Relaxed structures: Pd2BiSb

Films of Pd2BiSb with (11-20) faces were cut to different thicknesses. Each has the bulk's composition, and bare surfaces. The in-plane lattice was held at the bulk's, and all atoms relaxed.

The (11-20) surface of Pd2BiSb (P-6m2), 4.2 Å film, relaxed in PBE (VASP):
8
Lattice="5.7779 0 0 0 7.3004 0 0 0 15.1074" pbc="T T F"
Bi 0 4.257 6.142
Sb 2.889 0.61 6.311
Pd 1.457 2.434 7.556
Pd 4.321 2.434 7.556
Pd 1.457 6.084 7.551
Pd 4.321 6.084 7.551
Sb 2.889 4.26 8.796
Bi 0 0.607 8.965

The (11-20) surface of Pd2BiSb (P-6m2), 6.3 Å film, relaxed in PBE (VASP):
12
Lattice="5.7779 0 0 0 7.3004 0 0 0 17.2148" pbc="T T F"
Bi 0 3.661 6.443
Sb 2.889 1.107 6.647
Pd 1.47 6.052 6.754
Pd 4.308 6.052 6.754
Bi 0 0.15 8.607
Pd 1.468 2.544 8.607
Pd 4.31 2.544 8.607
Sb 2.889 4.818 8.607
Pd 1.47 6.052 10.461
Pd 4.308 6.052 10.461
Sb 2.889 1.107 10.568
Bi 0 3.661 10.772

The (11-20) surface of Pd2BiSb (P-6m2), 8.4 Å film, relaxed in PBE (VASP):
16
Lattice="5.7779 0 0 0 7.3004 0 0 0 19.3222" pbc="T T F"
Bi 0 3.695 6.439
Sb 2.889 1.082 6.559
Pd 1.473 6.068 6.765
Pd 4.305 6.068 6.765
Pd 1.486 2.468 8.497
Pd 4.292 2.468 8.497
Bi 0 0.056 8.682
Sb 2.889 4.864 8.665
Bi 0 3.706 10.64
Sb 2.889 1.214 10.657
Pd 1.486 6.118 10.825
Pd 4.292 6.118 10.825
Pd 1.473 2.418 12.557
Pd 4.305 2.418 12.557
Sb 2.889 4.732 12.763
Bi 0 0.044 12.883

The (11-20) surface of Pd2BiSb (P-6m2), 10.5 Å film, relaxed in PBE (VASP):
20
Lattice="5.7779 0 0 0 7.3004 0 0 0 21.4297" pbc="T T F"
Bi 0 3.691 6.427
Sb 2.889 1.064 6.592
Pd 1.471 6.048 6.823
Pd 4.307 6.048 6.823
Pd 1.479 2.487 8.527
Pd 4.299 2.487 8.527
Bi 0 0.102 8.678
Sb 2.889 4.811 8.665
Sb 2.889 1.28 10.715
Bi 0 3.642 10.715
Pd 1.49 6.085 10.715
Pd 4.288 6.085 10.715
Bi 0 0.102 12.751
Sb 2.889 4.811 12.764
Pd 1.479 2.487 12.902
Pd 4.299 2.487 12.902
Pd 1.471 6.048 14.607
Pd 4.307 6.048 14.607
Sb 2.889 1.064 14.838
Bi 0 3.691 15.003
